Relaxed structures: RbNaSe

In RbNaSe, every Rb atom was replaced by K or Cs. Each began in the structure of RbNaSe, and the atoms and the lattice relaxed within its symmetry.

RbNaSe (P4/nmm), relaxed in GAM (VASP):
{"group": "P4/nmm", "origin": 2, "cell": {"a": 4.969, "c": 8.027}, "sites": [["Na", "2a", 0.25, 0.75, 0], ["Rb", "2c", 0.25, 0.25, 0.6492], ["Se", "2c", 0.25, 0.25, 0.2094]]}

RbNaSe (P4/nmm), relaxed in LDA (Quantum ESPRESSO):
{"group": "P4/nmm", "origin": 2, "cell": {"a": 4.714, "c": 7.677}, "sites": [["Na", "2a", 0.25, 0.75, 0], ["Rb", "2c", 0.25, 0.25, 0.6503], ["Se", "2c", 0.25, 0.25, 0.2124]]}

RbNaSe (P4/nmm), relaxed in r2SCAN+D4 (our DFT code):
{"group": "P4/nmm", "origin": 2, "cell": {"a": 4.854, "c": 7.832}, "sites": [["Na", "2a", 0.25, 0.75, 0], ["Rb", "2c", 0.25, 0.25, 0.6513], ["Se", "2c", 0.25, 0.25, 0.2082]]}

KNaSe (P4/nmm), relaxed in GAM (VASP):
{"group": "P4/nmm", "origin": 2, "cell": {"a": 4.845, "c": 7.88}, "sites": [["K", "2c", 0.25, 0.25, 0.6441], ["Na", "2a", 0.25, 0.75, 0], ["Se", "2c", 0.25, 0.25, 0.22]]}

KNaSe (P4/nmm), relaxed in LDA (Quantum ESPRESSO):
{"group": "P4/nmm", "origin": 2, "cell": {"a": 4.587, "c": 7.56}, "sites": [["K", "2c", 0.25, 0.25, 0.6469], ["Na", "2a", 0.25, 0.75, 0], ["Se", "2c", 0.25, 0.25, 0.224]]}

KNaSe (P4/nmm), relaxed in r2SCAN+D4 (our DFT code):
{"group": "P4/nmm", "origin": 2, "cell": {"a": 4.72, "c": 7.693}, "sites": [["K", "2c", 0.25, 0.25, 0.6475], ["Na", "2a", 0.25, 0.75, 0], ["Se", "2c", 0.25, 0.25, 0.2201]]}

CsNaSe (P4/nmm), relaxed in GAM (VASP):
{"group": "P4/nmm", "origin": 2, "cell": {"a": 5.116, "c": 8.35}, "sites": [["Cs", "2c", 0.25, 0.25, 0.6522], ["Na", "2a", 0.25, 0.75, 0], ["Se", "2c", 0.25, 0.25, 0.1958]]}

CsNaSe (P4/nmm), relaxed in LDA (Quantum ESPRESSO):
{"group": "P4/nmm", "origin": 2, "cell": {"a": 4.815, "c": 7.92}, "sites": [["Cs", "2c", 0.25, 0.25, 0.6483], ["Na", "2a", 0.25, 0.75, 0], ["Se", "2c", 0.25, 0.25, 0.1996]]}

CsNaSe (P4/nmm), held on the lattice of RbNaSe, relaxed in r2SCAN (our DFT code):
{"group": "P4/nmm", "origin": 2, "cell": {"a": 4.87, "c": 7.855}, "sites": [["Cs", "2c", 0.25, 0.25, 0.6489], ["Na", "2a", 0.25, 0.75, 0], ["Se", "2c", 0.25, 0.25, 0.1961]]}

CsNaSe (P4/nmm), held on the lattice of RbNaSe, relaxed in PBEsol (our DFT code):
{"group": "P4/nmm", "origin": 2, "cell": {"a": 4.818, "c": 7.841}, "sites": [["Cs", "2c", 0.25, 0.25, 0.6483], ["Na", "2a", 0.25, 0.75, 0], ["Se", "2c", 0.25, 0.25, 0.2011]]}

CsNaSe (P4/nmm), held on the lattice of RbNaSe, relaxed in GAM (VASP):
{"group": "P4/nmm", "origin": 2, "cell": {"a": 4.969, "c": 8.026}, "sites": [["Cs", "2c", 0.25, 0.25, 0.6489], ["Na", "2a", 0.25, 0.75, 0], ["Se", "2c", 0.25, 0.25, 0.1978]]}

CsNaSe (P4/nmm), held on the lattice of RbNaSe, relaxed in LDA (Quantum ESPRESSO):
{"group": "P4/nmm", "origin": 2, "cell": {"a": 4.714, "c": 7.677}, "sites": [["Cs", "2c", 0.25, 0.25, 0.6465], ["Na", "2a", 0.25, 0.75, 0], ["Se", "2c", 0.25, 0.25, 0.2006]]}
